Relaxed structures: Sc5As3

One point defect at a time was put into Sc5As3: As vacancy; As interstitial. The perfect cell has 32 atoms. Its lattice was held, and the atoms relaxed.

Sc5As3 (P63/mcm), relaxed in r2SCAN:
{"group": "P6_3/mcm", "cell": {"a": 7.931, "c": 5.687}, "sites": [["As", "6g", 0, 0.3847, 0.75], ["Sc", "4d", "1/3", "2/3", 0], ["Sc", "6g", 0, 0.2503, 0.25]]}

Sc5As3 (P63/mcm), relaxed in PBEsol:
{"group": "P6_3/mcm", "cell": {"a": 7.863, "c": 5.606}, "sites": [["As", "6g", 0, 0.3863, 0.75], ["Sc", "4d", "1/3", "2/3", 0], ["Sc", "6g", 0, 0.2497, 0.25]]}

Sc5As3 (P63/mcm), relaxed in r2SCAN+SOC:
{"group": "P6_3/mcm", "cell": {"a": 7.931, "c": 5.686}, "sites": [["As", "6g", 0, 0.3846, 0.75], ["Sc", "4d", "1/3", "2/3", 0], ["Sc", "6g", 0, 0.2502, 0.25]]}

A neutral As vacancy in Sc5As3 (P63/mcm), 32-atom cell, relaxed in r2SCAN:
{"group": "Amm2", "cell": {"a": 11.374, "b": 13.737, "c": 7.931}, "sites": [["As", "2b", 0.5, 0, 0.6143], ["As", "4c", 0.242, 0, 0.3902], ["As", "4d", 0, 0.1923, 0.191], ["As", "4e", 0.5, 0.1919, 0.1928], ["As", "8f", 0.2488, 0.1916, 0.8076], ["Sc", "2a", 0, 0, 0.2475], ["Sc", "2b", 0.5, 0, 0.251], ["Sc", "4c", 0.2601, 0, 0.7498], ["Sc", "4d", 0, 0.1222, 0.8695], ["Sc", "4e", 0.5, 0.1258, 0.8748], ["Sc", "8f", 0.1266, 0.1682, 0.5011], ["Sc", "8f", 0.2506, 0.1245, 0.1259], ["Sc", "8f", 0.375, 0.167, 0.4997]]}

A neutral As vacancy in Sc5As3 (P63/mcm), 32-atom cell, relaxed in PBEsol:
{"group": "Amm2", "cell": {"a": 11.212, "b": 13.619, "c": 7.863}, "sites": [["As", "2b", 0.5, 0, 0.613], ["As", "4c", 0.2439, 0, 0.3903], ["As", "4d", 0, 0.1937, 0.1922], ["As", "4e", 0.5, 0.1928, 0.1936], ["As", "8f", 0.2487, 0.1925, 0.8069], ["Sc", "2a", 0, 0, 0.2458], ["Sc", "2b", 0.5, 0, 0.2506], ["Sc", "4c", 0.2596, 0, 0.7503], ["Sc", "4d", 0, 0.1224, 0.8712], ["Sc", "4e", 0.5, 0.1254, 0.8752], ["Sc", "8f", 0.1264, 0.1674, 0.5009], ["Sc", "8f", 0.2503, 0.1244, 0.1253], ["Sc", "8f", 0.3749, 0.167, 0.4998]]}

A neutral As vacancy in Sc5As3 (P63/mcm), 32-atom cell, relaxed in r2SCAN+SOC:
{"group": "Amm2", "cell": {"a": 11.372, "b": 13.738, "c": 7.931}, "sites": [["As", "2b", 0.5, 0, 0.6143], ["As", "4c", 0.2421, 0, 0.3901], ["As", "4d", 0, 0.1923, 0.1911], ["As", "4e", 0.5, 0.192, 0.1929], ["As", "8f", 0.2489, 0.1916, 0.8077], ["Sc", "2a", 0, 0, 0.2474], ["Sc", "2b", 0.5, 0, 0.2509], ["Sc", "4c", 0.2601, 0, 0.7498], ["Sc", "4d", 0, 0.1222, 0.8694], ["Sc", "4e", 0.5, 0.1258, 0.8748], ["Sc", "8f", 0.1266, 0.1682, 0.5011], ["Sc", "8f", 0.2505, 0.1245, 0.1259], ["Sc", "8f", 0.375, 0.1669, 0.4997]]}

A neutral As interstitial in Sc5As3 (P63/mcm), 32-atom cell, relaxed in r2SCAN:
{"group": "P-31m", "cell": {"a": 7.931, "c": 11.374}, "sites": [["As", "1b", 0, 0, 0.5], ["As", "6k", 0, 0.384, 0.1228], ["As", "6k", 0, 0.3915, 0.6284], ["Sc", "2c", "1/3", "2/3", 0], ["Sc", "2d", "1/3", "2/3", 0.5], ["Sc", "4h", "1/3", "2/3", 0.248], ["Sc", "6k", 0, 0.2505, 0.8777], ["Sc", "6k", 0, 0.2568, 0.3646]]}

A neutral As interstitial in Sc5As3 (P63/mcm), 32-atom cell, relaxed in PBEsol:
{"group": "P-31m", "cell": {"a": 7.863, "c": 11.212}, "sites": [["As", "1b", 0, 0, 0.5], ["As", "6k", 0, 0.3858, 0.1231], ["As", "6k", 0, 0.391, 0.6274], ["Sc", "2c", "1/3", "2/3", 0], ["Sc", "2d", "1/3", "2/3", 0.5], ["Sc", "4h", "1/3", "2/3", 0.2482], ["Sc", "6k", 0, 0.2499, 0.8775], ["Sc", "6k", 0, 0.2578, 0.3649]]}

A neutral As interstitial in Sc5As3 (P63/mcm), 32-atom cell, relaxed in r2SCAN+SOC:
{"group": "P-31m", "cell": {"a": 7.931, "c": 11.372}, "sites": [["As", "1b", 0, 0, 0.5], ["As", "6k", 0, 0.384, 0.1228], ["As", "6k", 0, 0.3915, 0.6284], ["Sc", "2c", "1/3", "2/3", 0], ["Sc", "2d", "1/3", "2/3", 0.5], ["Sc", "4h", "1/3", "2/3", 0.248], ["Sc", "6k", 0, 0.2504, 0.8777], ["Sc", "6k", 0, 0.2568, 0.3646]]}
